Relaxed structures: W2MoN3

One point defect at a time was put into W2MoN3: N vacancy (site 5 of 6); Mo vacancy (site 2 of 2); W vacancy (site 1 of 4). The perfect cell has 48 atoms. Its lattice was held, and the atoms relaxed.

A neutral N vacancy (site 5 of 6) in W2MoN3 (P3m1), 48-atom cell, relaxed in PBE:
{"group": "P3m1", "cell": {"a": 5.861, "c": 19.131}, "sites": [["Mo", "1c", "2/3", "1/3", 0.2841], ["Mo", "1c", "2/3", "1/3", 0.617], ["Mo", "3d", 0.1601, 0.3203, 0.6185], ["Mo", "3d", 0.1669, 0.3338, 0.2835], ["N", "1a", 0, 0, 0.0105], ["N", "1a", 0, 0, 0.3447], ["N", "1c", "2/3", "1/3", 0.1784], ["N", "1c", "2/3", "1/3", 0.5132], ["N", "1c", "2/3", "1/3", 0.8397], ["N", "3d", 0.001, 0.5005, 0.3459], ["N", "3d", 0.0118, 0.5059, 0.6745], ["N", "3d", 0.1577, 0.3155, 0.8403], ["N", "3d", 0.1635, 0.327, 0.5138], ["N", "3d", 0.1673, 0.3345, 0.178], ["N", "3d", 0.5015, 0.003, 0.0093], ["W", "1a", 0, 0, 0.1156], ["W", "1a", 0, 0, 0.4492], ["W", "1a", 0, 0, 0.772], ["W", "1c", "2/3", "1/3", 0.9445], ["W", "3d", 0.0014, 0.5007, 0.4501], ["W", "3d", 0.0028, 0.5014, 0.7772], ["W", "3d", 0.1657, 0.3313, 0.9458], ["W", "3d", 0.5002, 0.0004, 0.1147]]}

A neutral Mo vacancy (site 2 of 2) in W2MoN3 (P3m1), 48-atom cell, relaxed in PBE:
{"group": "P3m1", "cell": {"a": 5.861, "c": 19.131}, "sites": [["Mo", "1a", 0, 0, 0.2812], ["Mo", "3d", 0.5002, 0.0005, 0.2844], ["Mo", "3d", 0.5099, 0.0199, 0.62], ["N", "1a", 0, 0, 0.176], ["N", "1a", 0, 0, 0.5006], ["N", "1a", 0, 0, 0.8426], ["N", "1b", "1/3", "2/3", 0.0109], ["N", "1b", "1/3", "2/3", 0.3453], ["N", "1b", "1/3", "2/3", 0.6704], ["N", "3d", 0.0062, 0.5031, 0.8407], ["N", "3d", 0.3239, 0.162, 0.3454], ["N", "3d", 0.3346, 0.1673, 0.6743], ["N", "3d", 0.335, 0.1675, 0.0099], ["N", "3d", 0.5002, 0.0005, 0.1793], ["N", "3d", 0.5003, 0.0005, 0.5153], ["W", "1a", 0, 0, 0.9469], ["W", "1b", "1/3", "2/3", 0.1161], ["W", "1b", "1/3", "2/3", 0.4492], ["W", "1b", "1/3", "2/3", 0.7746], ["W", "3d", 0.0023, 0.5011, 0.9458], ["W", "3d", 0.3317, 0.1659, 0.7777], ["W", "3d", 0.3369, 0.1685, 0.1151], ["W", "3d", 0.3418, 0.1709, 0.4493]]}

A neutral W vacancy (site 1 of 4) in W2MoN3 (P3m1), 48-atom cell, relaxed in PBE:
{"group": "P3m1", "cell": {"a": 5.861, "c": 19.131}, "sites": [["Mo", "1c", "2/3", "1/3", 0.2767], ["Mo", "1c", "2/3", "1/3", 0.6156], ["Mo", "3d", 0.1665, 0.333, 0.28], ["Mo", "3d", 0.1673, 0.3346, 0.6141], ["N", "1a", 0, 0, 0.3428], ["N", "1a", 0, 0, 0.6754], ["N", "1a", 0, 0, 0.9996], ["N", "1c", "2/3", "1/3", 0.1721], ["N", "1c", "2/3", "1/3", 0.5101], ["N", "1c", "2/3", "1/3", 0.8449], ["N", "3d", 0.0019, 0.501, 0.6767], ["N", "3d", 0.1637, 0.3274, 0.1751], ["N", "3d", 0.1642, 0.3284, 0.8448], ["N", "3d", 0.167, 0.3339, 0.5083], ["N", "3d", 0.5006, 0.0013, 0.0179], ["N", "3d", 0.5034, 0.0069, 0.3418], ["W", "1a", 0, 0, 0.4459], ["W", "1a", 0, 0, 0.7796], ["W", "1c", "2/3", "1/3", 0.9501], ["W", "3d", 0.0201, 0.51, 0.1217], ["W", "3d", 0.1723, 0.3445, 0.9501], ["W", "3d", 0.5001, 0.0002, 0.7809], ["W", "3d", 0.5016, 0.0032, 0.4458]]}
